Relaxed structures: CsRbAu2Se2

In CsRbAu2Se2, a fraction x of the Rb atoms was replaced by K. Every composition used one cell of 12 atoms with 2 of these sites, and the atoms and the lattice relaxed.

CsRbAu2Se2 (Amm2), relaxed in HSE06 (our DFT code):
{"group": "Amm2", "cell": {"a": 7.112, "b": 7.128, "c": 8.678}, "sites": [["Au", "4c", 0.2495, 0, 0.3747], ["Cs", "2a", 0, 0, 0.0015], ["Rb", "2b", 0.5, 0, 0.729], ["Se", "2a", 0, 0, 0.567], ["Se", "2b", 0.5, 0, 0.1839]]}

CsRbAu2Se2 (Amm2), relaxed in PBEsol (our DFT code):
{"group": "Amm2", "cell": {"a": 6.801, "b": 6.959, "c": 8.55}, "sites": [["Au", "4c", 0.2484, 0, 0.3739], ["Cs", "2a", 0, 0, 0.0015], ["Rb", "2b", 0.5, 0, 0.7305], ["Se", "2a", 0, 0, 0.5772], ["Se", "2b", 0.5, 0, 0.1737]]}

CsRbAu2Se2 (Amm2), relaxed in r2SCAN (our DFT code):
{"group": "Amm2", "cell": {"a": 6.932, "b": 7.055, "c": 8.602}, "sites": [["Au", "4c", 0.2495, 0, 0.3743], ["Cs", "2a", 0, 0, 0.0001], ["Rb", "2b", 0.5, 0, 0.7322], ["Se", "2a", 0, 0, 0.574], ["Se", "2b", 0.5, 0, 0.1759]]}

CsRbAu2Se2 (Amm2), relaxed in mBEEF (VASP):
{"group": "Amm2", "cell": {"a": 7.249, "b": 7.179, "c": 8.602}, "sites": [["Au", "4c", 0.2503, 0, 0.3749], ["Cs", "2a", 0, 0, 0.9987], ["Rb", "2b", 0.5, 0, 0.7326], ["Se", "2a", 0, 0, 0.5592], ["Se", "2b", 0.5, 0, 0.1905]]}

CsRbAu2Se2 (Amm2), relaxed in optB88-vdW (SIESTA):
{"group": "Amm2", "cell": {"a": 6.73, "b": 6.87, "c": 8.724}, "sites": [["Au", "4c", 0.2492, 0, 0.3737], ["Cs", "2a", 0, 0, 0.9985], ["Rb", "2b", 0.5, 0, 0.7357], ["Se", "2a", 0, 0, 0.5886], ["Se", "2b", 0.5, 0, 0.1607]]}

Cs2KRbAu4Se4 (Imm2), relaxed in PBEsol (our DFT code):
{"group": "Imm2", "cell": {"a": 6.9, "b": 13.449, "c": 8.588}, "sites": [["Au", "4d", 0, 0.1283, 0.6225], ["Au", "4d", 0, 0.3758, 0.6267], ["Cs", "4d", 0, 0.2506, 0.9991], ["K", "2b", 0, 0.5, 0.2838], ["Rb", "2a", 0, 0, 0.2694], ["Se", "2a", 0, 0, 0.8198], ["Se", "2b", 0, 0.5, 0.8308], ["Se", "4d", 0, 0.2536, 0.419]]}

Cs2KRbAu4Se4 (Imm2), relaxed in mBEEF (VASP):
{"group": "Imm2", "cell": {"a": 7.109, "b": 14.357, "c": 8.648}, "sites": [["Au", "4d", 0, 0.1258, 0.6222], ["Au", "4d", 0, 0.3757, 0.6235], ["Cs", "4d", 0, 0.2527, 0.0017], ["K", "2b", 0, 0.5, 0.2879], ["Rb", "2a", 0, 0, 0.2662], ["Se", "2a", 0, 0, 0.8059], ["Se", "2b", 0, 0.5, 0.8102], ["Se", "4d", 0, 0.2513, 0.4367]]}

Cs2KRbAu4Se4 (Imm2), relaxed in optB88-vdW (SIESTA):
{"group": "Imm2", "cell": {"a": 6.812, "b": 13.382, "c": 8.711}, "sites": [["Au", "4d", 0, 0.1285, 0.622], ["Au", "4d", 0, 0.3773, 0.6282], ["Cs", "4d", 0, 0.2493, 0.002], ["K", "2b", 0, 0.5, 0.275], ["Rb", "2a", 0, 0, 0.2638], ["Se", "2a", 0, 0, 0.8311], ["Se", "2b", 0, 0.5, 0.8471], ["Se", "4d", 0, 0.2554, 0.4085]]}

CsKAu2Se2 (Amm2), relaxed in HSE06 (our DFT code):
{"group": "Amm2", "cell": {"a": 6.92, "b": 6.994, "c": 8.877}, "sites": [["Au", "4c", 0.2477, 0, 0.3792], ["Cs", "2a", 0, 0, 0.0009], ["K", "2b", 0.5, 0, 0.7079], ["Se", "2a", 0, 0, 0.5748], ["Se", "2b", 0.5, 0, 0.1888]]}

CsKAu2Se2 (Amm2), relaxed in PBEsol (our DFT code):
{"group": "Amm2", "cell": {"a": 6.625, "b": 6.835, "c": 8.689}, "sites": [["Au", "4c", 0.2453, 0, 0.3773], ["Cs", "2a", 0, 0, 0], ["K", "2b", 0.5, 0, 0.7131], ["Se", "2a", 0, 0, 0.5852], ["Se", "2b", 0.5, 0, 0.1779]]}

CsKAu2Se2 (Amm2), relaxed in r2SCAN (our DFT code):
{"group": "Amm2", "cell": {"a": 6.801, "b": 6.93, "c": 8.682}, "sites": [["Au", "4c", 0.2479, 0, 0.3778], ["Cs", "2a", 0, 0, 0.9995], ["K", "2b", 0.5, 0, 0.7155], ["Se", "2a", 0, 0, 0.5812], ["Se", "2b", 0.5, 0, 0.179]]}

CsKAu2Se2 (Amm2), relaxed in mBEEF (VASP):
{"group": "Amm2", "cell": {"a": 7.07, "b": 7.031, "c": 8.782}, "sites": [["Au", "4c", 0.249, 0, 0.38], ["Cs", "2a", 0, 0, 0.9985], ["K", "2b", 0.5, 0, 0.7092], ["Se", "2a", 0, 0, 0.5678], ["Se", "2b", 0.5, 0, 0.1953]]}

CsKAu2Se2 (Amm2), relaxed in optB88-vdW (SIESTA):
{"group": "Amm2", "cell": {"a": 6.638, "b": 6.747, "c": 8.732}, "sites": [["Au", "4c", 0.2482, 0, 0.3763], ["Cs", "2a", 0, 0, 0.9973], ["K", "2b", 0.5, 0, 0.7243], ["Se", "2a", 0, 0, 0.5947], ["Se", "2b", 0.5, 0, 0.162]]}
